MnTe2 (Cmce)

The starting structure is a calculated one from the Alexandria database (agm005541222).

VASP relaxed the cell in rev-vdW-DF2, with PBE PAW potentials (Mn_pv, Te), a 500 eV cutoff, Gaussian smearing of 0.1 eV. That geometry also served for the hybrid HSE06 (VASP).

Computing times, on virtual CPUs of a shared AMD EPYC server
Method | k-points | One run
rev-vdW-DF2 (VASP) | 11×11×3 | not given
v2-sregTM (VASP) | 11×11×3 | not given
r2SCAN+rVV10 (VASP) | 11×11×3 | not given
HSE06 (VASP) | 6×6×2 | not given
PBEsol+DMFT (w2dynamics) | 10×10×4 | 7.3 min on 8 CPUs
One run is the wall time to compute the 6-atom cell from scratch, at fixed geometry with those k-points, plus any analysis of its bands, orbitals and charges, which differs between methods. DMFT's k-points and times are for primitive cells, which can have fewer atoms, and one run covers its bands and all the iterations of its loop.

The formation energy's elemental references include antiferromagnetic fcc Mn. The anisotropy is the energy with the spins across an axis, as a mean over such directions, less that with them along it. Here that axis is the orthorhombic axis of 12.62 Å. It is the spin-orbit part alone, with no dipolar or shape energy, for a perfectly ordered crystal at 0 K, from the magnetic force theorem on a finer k-mesh than the one listed (in the first method, 20×20×5). In tests on 17 metals, PBEsol gave the measured sign for 16, but came within a factor of two for only 10. A semiconductor whose gap it closes can get the wrong sign, as MnTe did. The spins were started parallel, and another order may lie lower.

data_MnTe2
_symmetry_space_group_name_H-M 'Cmce'
_symmetry_Int_Tables_number 64
_cell_length_a 3.781
_cell_length_b 6.445
_cell_length_c 12.619
_cell_angle_alpha 90
_cell_angle_beta 90
_cell_angle_gamma 90
loop_
_atom_site_label
_atom_site_fract_x
_atom_site_fract_y
_atom_site_fract_z
Mn1 0 0 0
Te1 0 0.3346 0.1227

Formation energy (eV/atom): rev-vdW-DF2 gives −0.178
Spin moment per atom (μB): rev-vdW-DF2 gives 0.91, HSE06 gives 1.05
Volume per atom (Å³): rev-vdW-DF2 gives 25.62
Magnetocrystalline anisotropy (positive for an easy axis), in meV/atom: rev-vdW-DF2 gives 0.709

It has no band gap in rev-vdW-DF2, and the states at the Fermi level are mainly Mn d and Te p. LDA in the program GPAW disagrees on the volume per atom, giving 23.11 Å³. Dynamical mean-field theory (PBEsol+DMFT in w2dynamics; U = 6 eV and J = 0.76 eV on Mn d; a static U of 2 eV on Te p) describes the paramagnet at 600 K. Such results depend on U and J, and some true Mott insulators stay metals. The paramagnet is a metal whose carriers scatter strongly off the large moments of Mn, so no mass enhancement is given. It has unscreened d moments of up to 3.0 μB.

A sample of this composition has been made, with a cell that fits Pa-3 (Tokuda et al., 2019).